W2Mo2SeS7 (P1)

This crystal was built from WMoSe4 (Cm; itself made from MoSe2 by substitution) by replacing 87.5% of the Se by S in an ordered pattern.

r2SCAN+D3(BJ): meta-GGA DFT (our DFT code), gave the structure
HSE06+D3(BJ): hybrid DFT (our DFT code), relaxed for itself
rVV10: plane-wave DFT (our DFT code), relaxed for itself

Computing times, on virtual CPUs of a shared AMD EPYC server
Method | k-points | One run
r2SCAN+D3(BJ) (our DFT code) | 4×4×4 | 1.8 min on 1 CPU
rVV10 (our DFT code) | 4×4×4 | 55 s on 1 CPU
r2SCAN+rVV10 (our DFT code) | 4×4×4 | 68 s on 2 CPUs
HLE17 (VASP) | 4×4×4 | not given
HSE06+D3(BJ) (our DFT code) | 3×3×3 | 2.3 min on 1 CPU
One run is the wall time to compute the 12-atom cell from scratch, at fixed geometry with those k-points, plus any analysis of its bands, orbitals and charges, which differs between methods. Semilocal runs correct the energies, forces and stresses of HSE06+D3(BJ) (our DFT code) for a coarse k-mesh, and a single run's time leaves them out.

Spin-orbit coupling is left out of the properties listed below, though the crystal holds W. The formation energy's elemental references include the S8 molecule. HSE06+D3(BJ) (our DFT code): In tests on layered crystals, this functional made a layer's own lattice about 1% too small, and put the layers about 3% too close. The HSE06+D3(BJ) k-mesh is coarse, which can put its gap about 0.05 eV off.

The crystal is triclinic, P1 (No. 1), with a = 6.373 Å, b = 6.373 Å, c = 6.497 Å, α = 75.8°, β = 90.0°, γ = 60.0°. Its sites are S (0.707, 0.084, 0.247), (0.125, 0.749, 0.754), (0.625, 0.250, 0.749), (0.708, 0.585, 0.247), (0.208, 0.085, 0.247), (0.625, 0.750, 0.748), (0.125, 0.251, 0.749); Se (0.212, 0.576, 0.272); Mo (0.335, 0.836, 0.998), (0.833, 0.335, 0.998); W (0.830, 0.835, 0.998), (0.334, 0.331, 0.998).

Property | Method and value
Band gap (eV) | r2SCAN+D3(BJ) gives 1.05, HSE06+D3(BJ) gives 1.28, rVV10 gives 0.88
Formation energy (eV/atom) | r2SCAN+D3(BJ) gives −0.990, HSE06+D3(BJ) gives −1.005, rVV10 gives −0.884
Volume per atom (Å³) | r2SCAN+D3(BJ) gives 18.27, HSE06+D3(BJ) gives 16.96, rVV10 gives 18.91
Bulk modulus (GPa) | HSE06+D3(BJ) gives 75, rVV10 gives 57

In r2SCAN+D3(BJ) the gap is indirect; the valence edge is mainly Mo d, S p and W d; the conduction edge is mainly Mo d and S p.

At 0 K, r2SCAN+D3(BJ) finds no imaginary vibration at the zone centre.